Relaxed structures: HfSi4C3Ge2

A uniaxial stress strained HfSi4C3Ge2 along [001]. Positive strain is tensile. Indices refer to the conventional cell of the ordered crystal (I-4m2). The atoms and the rest of the lattice relaxed, so that the only stress is the imposed one.

HfSi4C3Ge2 (I-4m2), -1% uniaxial strain along [001], relaxed in PBEsol (VASP):
{"group": "I-4m2", "cell": {"a": 3.399, "c": 25.753}, "sites": [["C", "2b", 0, 0, 0.5], ["C", "4e", 0, 0, 0.3011], ["Ge", "4e", 0, 0, 0.1009], ["Hf", "2c", 0, 0.5, 0.25], ["Si", "4f", 0, 0.5, 0.0383], ["Si", "4f", 0, 0.5, 0.6654]]}

HfSi4C3Ge2 (I-4m2), -2% uniaxial strain along [001], relaxed in PBEsol (VASP):
{"group": "I-4m2", "cell": {"a": 3.412, "c": 25.493}, "sites": [["C", "2b", 0, 0, 0.5], ["C", "4e", 0, 0, 0.3011], ["Ge", "4e", 0, 0, 0.1007], ["Hf", "2c", 0, 0.5, 0.25], ["Si", "4f", 0, 0.5, 0.0384], ["Si", "4f", 0, 0.5, 0.6652]]}

HfSi4C3Ge2 (I-4m2), -3% uniaxial strain along [001], relaxed in PBEsol (VASP):
{"group": "I-4m2", "cell": {"a": 3.429, "c": 25.233}, "sites": [["C", "2b", 0, 0, 0.5], ["C", "4e", 0, 0, 0.3011], ["Ge", "4e", 0, 0, 0.1005], ["Hf", "2c", 0, 0.5, 0.25], ["Si", "4f", 0, 0.5, 0.0385], ["Si", "4f", 0, 0.5, 0.6649]]}

HfSi4C3Ge2 (I-4m2), -3% uniaxial strain along [001], other dimensions held, relaxed in PBEsol (VASP):
{"group": "I-4m2", "cell": {"a": 3.386, "c": 25.233}, "sites": [["C", "2b", 0, 0, 0.5], ["C", "4e", 0, 0, 0.3014], ["Ge", "4e", 0, 0, 0.1007], ["Hf", "2c", 0, 0.5, 0.25], ["Si", "4f", 0, 0.5, 0.0382], ["Si", "4f", 0, 0.5, 0.6652]]}
